Relaxed structures: NdRh2As2

In NdRh2As2, every Nd atom was replaced by La, Ce or Lu. Each began in the structure of NdRh2As2, and the atoms and the lattice relaxed within its symmetry.

NdRh2As2 (P4/nmm), spin-polarized, relaxed in PBE (VASP):
{"group": "P4/nmm", "origin": 2, "cell": {"a": 4.288, "c": 10.067}, "sites": [["As", "2b", 0.25, 0.75, 0.5], ["As", "2c", 0.25, 0.25, 0.8641], ["Nd", "2c", 0.25, 0.25, 0.2565], ["Rh", "2a", 0.25, 0.75, 0], ["Rh", "2c", 0.25, 0.25, 0.6223]]}

LaRh2As2 (P4/nmm), relaxed in PBE (VASP):
{"group": "P4/nmm", "origin": 2, "cell": {"a": 4.337, "c": 10.033}, "sites": [["As", "2b", 0.25, 0.75, 0.5], ["As", "2c", 0.25, 0.25, 0.8644], ["La", "2c", 0.25, 0.25, 0.254], ["Rh", "2a", 0.25, 0.75, 0], ["Rh", "2c", 0.25, 0.25, 0.619]]}

CeRh2As2 (P4/nmm), spin-polarized, relaxed in PBE (VASP):
{"group": "P4/nmm", "origin": 2, "cell": {"a": 4.284, "c": 9.975}, "sites": [["As", "2b", 0.25, 0.75, 0.5], ["As", "2c", 0.25, 0.25, 0.8631], ["Ce", "2c", 0.25, 0.25, 0.2522], ["Rh", "2a", 0.25, 0.75, 0], ["Rh", "2c", 0.25, 0.25, 0.6213]]}
